Relaxed structures: CdS

In CdS, a fraction x of the Cd atoms was replaced by Hg. Every composition used one cell of 12 atoms with 6 of these sites, and the atoms and the lattice relaxed.

Cd2HgS3 (Cmc21), relaxed in PBE:
{"group": "Cmc2_1", "cell": {"a": 12.624, "b": 7.29, "c": 6.863}, "sites": [["Cd", "8b", 0.167, 0.1667, 0.5003], ["Hg", "4a", 0, 0.3323, 0.001], ["S", "4a", 0, 0.3312, 0.6221], ["S", "8b", 0.168, 0.1649, 0.1256]]}

CdHg2S3 (Cmc21), relaxed in PBE:
{"group": "Cmc2_1", "cell": {"a": 12.666, "b": 7.314, "c": 6.893}, "sites": [["Cd", "4a", 0, 0.3335, 0.9996], ["Hg", "8b", 0.1665, 0.1674, 0.5012], ["S", "4a", 0, 0.3364, 0.6263], ["S", "8b", 0.1654, 0.1675, 0.1234]]}

CdHg5S6 (P31m), relaxed in r2SCAN:
{"group": "P31m", "cell": {"a": 7.255, "c": 6.83}, "sites": [["Cd", "1a", 0, 0, 0.5002], ["Hg", "2b", "1/3", "2/3", 0.5017], ["Hg", "3c", 0, 0.3331, 0.0003], ["S", "1a", 0, 0, 0.1267], ["S", "2b", "1/3", "2/3", 0.1241], ["S", "3c", 0, 0.3311, 0.6235]]}

CdHg5S6 (P31m), relaxed in PBE:
{"group": "P31m", "cell": {"a": 7.328, "c": 6.906}, "sites": [["Cd", "1a", 0, 0, 0.4997], ["Hg", "2b", "1/3", "2/3", 0.4987], ["Hg", "3c", 0, 0.6672, 0.9997], ["S", "1a", 0, 0, 0.8728], ["S", "2b", "1/3", "2/3", 0.8759], ["S", "3c", 0, 0.669, 0.3764]]}
